Computed properties of LaYGeN2O2 (P3m1)

LaYGeN2O2 was modelled from LaYCN2O2 (P3m1) by replacing C by Ge.

How was it computed?
We optimised the atoms and lattice with plane-wave HSE06 in VASP, keeping the symmetry. For comparison we relaxed it with r2SCAN (VASP), the machine-learned potential SevenNet-0 and LAK (VASP).

Computing times, on virtual CPUs of a shared Intel Xeon server
Method | k-points | One run
HSE06 (VASP) | 4×4×2 | 9.4 min on 6 CPUs
r2SCAN (VASP) | 7×7×3 | 2.7 min on 1 CPU
LAK (VASP) | 7×7×3 | 3.3 min on 1 CPU
MS-B86bl (VASP) | 7×7×3 | 67 s on 4 CPUs
DD-r2SCANH (VASP) | 4×4×2 | 4 min on 6 CPUs
SevenNet-0 | n/a | under 1 s on 1 CPU
One run is the wall time to compute the 7-atom cell from scratch, at fixed geometry with those k-points, plus any analysis of its bands, orbitals and charges, which differs between methods. One run of DD-r2SCANH (VASP) leaves out the run for its permittivity. Semilocal runs correct the energies, forces and stresses of HSE06 (VASP) for a coarse k-mesh, and a single run's time leaves them out.

The HSE06 k-mesh is coarse, which can put its gap about 0.05 eV off.

Where are the atoms?
The crystal is trigonal, P3m1 (No. 156), with a = 3.858 Å, c = 9.179 Å. Its sites are Ge 1a (0, 0, 0.674); N 1a (0, 0, 0.492), 1a (0, 0, 0.857); O 1b (1/3, 2/3, 0.284), 1c (2/3, 1/3, 0.098); Y 1c (2/3, 1/3, 0.343); La 1b (1/3, 2/3, 0.020). La has 3 N at 2.68 and 4 O at 2.34 to 2.43 Å; Y has 3 N at 2.61 and 4 O at 2.25 to 2.29 Å.

What is known of its stability?
At 0 K, SevenNet-0 finds it unstable against strain.

What does the calculation predict?
Property | Method and value
Band gap (eV) | HSE06 gives 2.74, r2SCAN gives 1.95, LAK gives 1.98
Formation energy (eV/atom) | HSE06 gives −1.840, r2SCAN gives −1.983, SevenNet-0 gives −1.709, LAK gives −1.991
Volume per atom (Å³) | HSE06 gives 16.90, r2SCAN gives 16.98, SevenNet-0 gives 17.27, LAK gives 17.57
Harmonic-mean electron mass (m_e) | HSE06 gives 0.601, r2SCAN gives 0.618, LAK gives 0.642
Harmonic-mean hole mass (m_e) | HSE06 gives 2.06, r2SCAN gives 1.70, LAK gives 1.76

In HSE06 the conduction edge is mainly N p and Ge d.